Relaxed structures: NbWSe2Te2

The amount of Bi in NbWSe2Te2 was varied, by putting it in place of one Se atom (site 1 of 4) in cells of 48, 24 and 12 atoms. In each cell the atoms and the lattice relaxed.

NbWSe2Te2 (Cm), relaxed in rVV10:
{"group": "Cm", "cell": {"a": 27.941, "b": 3.542, "c": 6.123, "beta": 101.36}, "sites": [["Nb", "2a", 0.1245, 0.5, 0.3149], ["Nb", "2a", 0.3717, 0.5, 0.1959], ["Se", "2a", 0.0671, 0.5, 0.9163], ["Se", "2a", 0.3115, 0.5, 0.4776], ["Se", "2a", 0.313, 0, 0.9663], ["Se", "2a", 0.4322, 0.5, 0.5842], ["Te", "2a", 0.0535, 0, 0.4122], ["Te", "2a", 0.1929, 0.5, 0.0304], ["Te", "2a", 0.1955, 0, 0.5385], ["Te", "2a", 0.4415, 0, 0.0818], ["W", "2a", 0.1247, 0, 0.7947], ["W", "2a", 0.372, 0, 0.6873]]}

Bi substituting for Se (site 1 of 4) in NbWSe2Te2 (Cm), 6.25% Bi, relaxed in r2SCAN+rVV10:
48
Lattice="-1.2048 -6.9667 5.8889 1.2059 -6.9668 -5.8887 14.0905 1.7405 -0.0587" pbc="T T T"
W 11.489 -5.195 -4.856
W 4.47 -5.224 -4.112
Se 2.691 -6.961 -3.5
Te 9.301 -8.75 -3.201
Te 9.301 -5.186 -3.2
Se 5.874 -6.963 -2.859
Se 5.87 -3.479 -2.868
Te 12.949 -8.744 -2.489
Te 12.948 -5.191 -2.488
Te 13.006 -1.7 -2.39
Nb 10.938 -6.968 -1.887
Nb 10.905 -3.359 -1.831
Nb 3.869 -10.435 -1.191
Nb 3.871 -6.977 -1.197
Nb 3.884 -3.506 -1.195
Te 1.792 -8.706 -0.551
Te 1.808 -12.186 -0.543
Te 1.806 -5.23 -0.547
Te 1.847 -1.744 -0.548
Te 8.654 -10.412 -0.198
Te 8.706 -6.968 -0.2
Te 8.653 -3.524 -0.198
Te 8.6 -0.001 -0.174
Se 5.216 -1.743 0.15
Se 5.225 -12.178 0.153
Se 5.228 -8.705 0.151
Se 5.227 -5.239 0.153
Se 12.03 -10.404 0.485
Se 12.021 -6.968 0.491
Se 12.03 -3.532 0.486
Bi 12.599 0 0.731
W 10.283 -1.775 1.032
W 10.269 -8.706 1.202
W 10.269 -5.229 1.201
W 3.262 -8.708 1.762
W 3.264 -5.228 1.771
W 3.262 -1.739 1.79
Se 1.487 -10.45 2.389
Se 1.485 -6.967 2.39
Se 1.488 -3.488 2.389
Te 7.99 -8.657 2.726
Te 7.991 -5.279 2.726
Se 4.658 -6.971 3.023
Se 4.661 -3.487 3.03
Te 11.8 -5.269 3.5
Nb 9.699 -3.61 4.057
Nb 9.642 -6.969 4.224
Nb 2.676 -6.948 4.698

Bi substituting for Se (site 1 of 4) in NbWSe2Te2 (Cm), 6.25% Bi, relaxed in rVV10:
48
Lattice="-1.2166 -7.0654 5.9763 1.2177 -7.0656 -5.9763 14.1592 1.7652 -0.0736" pbc="T T T"
W 11.552 -5.266 -4.943
W 4.489 -5.298 -4.171
Se 2.678 -7.06 -3.552
Te 9.331 -8.873 -3.255
Te 9.331 -5.259 -3.254
Se 5.924 -7.061 -2.898
Se 5.921 -3.529 -2.91
Te 13.038 -8.87 -2.534
Te 13.038 -5.264 -2.536
Te 13.095 -1.727 -2.447
Nb 10.997 -7.067 -1.923
Nb 10.964 -3.409 -1.861
Nb 3.883 -10.583 -1.213
Nb 3.885 -7.078 -1.218
Nb 3.902 -3.56 -1.222
Te 1.79 -12.359 -0.552
Te 1.771 -8.83 -0.558
Te 1.79 -5.306 -0.556
Te 1.841 -1.768 -0.56
Te 8.668 -10.563 -0.217
Te 8.726 -7.067 -0.223
Te 8.669 -3.569 -0.217
Te 8.62 -0.001 -0.19
Se 5.256 -1.768 0.146
Se 5.266 -12.35 0.151
Se 5.268 -8.829 0.15
Se 5.269 -5.315 0.151
Se 12.124 -10.557 0.479
Se 12.109 -7.067 0.482
Se 12.124 -3.577 0.48
Bi 12.7 -0.001 0.724
W 10.336 -1.801 1.034
W 10.326 -8.835 1.191
W 10.326 -5.299 1.191
W 3.268 -8.833 1.792
W 3.272 -5.302 1.8
W 3.272 -1.764 1.821
Se 1.458 -10.6 2.424
Se 1.456 -7.065 2.424
Se 1.462 -3.537 2.426
Te 8.02 -8.781 2.758
Te 8.019 -5.352 2.757
Se 4.697 -7.07 3.068
Se 4.699 -3.537 3.078
Te 11.877 -5.34 3.529
Nb 9.745 -3.659 4.116
Nb 9.695 -7.066 4.287
Nb 2.681 -7.042 4.758

Bi substituting for Se (site 1 of 4) in NbWSe2Te2 (Cm), 12.5% Bi, relaxed in r2SCAN+rVV10:
24
Lattice="-1.2171 -3.4787 5.8485 1.2188 -3.4799 -5.8489 14.264 1.7362 -0.0525" pbc="T T T"
W 11.582 -1.834 -4.77
Se 2.762 -3.462 -3.519
Te 9.377 -1.729 -3.141
Se 5.937 -3.461 -2.871
Te 13.052 -1.753 -2.371
Nb 11.004 -3.484 -1.747
Nb 10.949 -0.005 -1.647
Nb 3.939 -3.545 -1.207
Te 1.816 -5.218 -0.605
Te 1.911 -1.739 -0.588
Te 8.645 -0.006 -0.201
Te 8.755 -3.483 -0.143
Se 5.349 -5.217 0.131
Se 5.262 -1.739 0.111
Se 12.105 -3.483 0.544
Bi 12.755 -0.004 0.744
W 10.364 -1.655 1.079
W 3.337 -5.219 1.675
W 3.313 -1.736 1.759
Se 1.546 -3.494 2.329
Te 8.157 -1.76 2.707
Se 4.717 -3.494 2.976
Te 11.836 -1.735 3.478
Nb 2.721 -3.411 4.642

Bi substituting for Se (site 1 of 4) in NbWSe2Te2 (Cm), 12.5% Bi, relaxed in rVV10:
24
Lattice="-1.2351 -3.5331 5.9332 1.2357 -3.533 -5.9329 14.3177 1.7653 -0.0847" pbc="T T T"
W 11.638 -1.854 -4.861
Se 2.743 -3.524 -3.58
Te 9.402 -1.75 -3.2
Se 5.989 -3.526 -2.918
Te 13.133 -1.774 -2.427
Nb 11.057 -3.536 -1.799
Nb 10.999 0 -1.677
Nb 3.953 -3.573 -1.246
Te 1.818 -5.299 -0.613
Te 1.883 -1.767 -0.62
Te 8.763 -3.536 -0.174
Te 8.649 -0.003 -0.221
Se 5.357 -5.298 0.12
Se 5.309 -1.767 0.102
Se 12.178 -3.535 0.529
Bi 12.853 -0.002 0.729
W 10.403 -1.683 1.072
W 3.332 -5.302 1.722
W 3.318 -1.762 1.759
Se 1.511 -3.54 2.353
Te 8.164 -1.787 2.731
Se 4.749 -3.538 3.012
Te 11.901 -1.761 3.506
Nb 2.717 -3.492 4.689

Bi substituting for Se (site 1 of 4) in NbWSe2Te2 (Cm), 25% Bi, relaxed in r2SCAN+rVV10:
12
Lattice="0 3.4495 0 -1.267 0 5.9039 14.371 -1.7247 -0.1515" pbc="T T T"
Se 5.332 1.725 0.071
Bi 12.753 0 0.621
W 10.379 1.725 1.039
W 3.347 1.725 1.673
Se 1.561 0 2.288
Te 8.159 1.725 2.678
Se 4.736 0 2.951
Te 11.792 1.725 3.468
Nb 9.731 0 4.186
Nb 2.727 0 4.606
Te 0.648 1.725 5.235
Te 7.46 0 5.698

Bi substituting for Se (site 1 of 4) in NbWSe2Te2 (Cm), 25% Bi, relaxed in rVV10:
12
Lattice="0 3.5023 0 -1.2837 0 5.9779 14.464 -1.7512 -0.1741" pbc="T T T"
Se 5.384 1.751 0.066
Bi 12.877 0 0.623
W 10.443 1.751 1.023
W 3.364 1.751 1.69
Se 1.544 0 2.311
Te 8.193 1.751 2.7
Se 4.78 0 2.988
Te 11.882 1.751 3.494
Nb 9.789 0 4.232
Nb 2.735 0 4.66
Te 0.623 1.751 5.289
Te 7.468 0 5.746
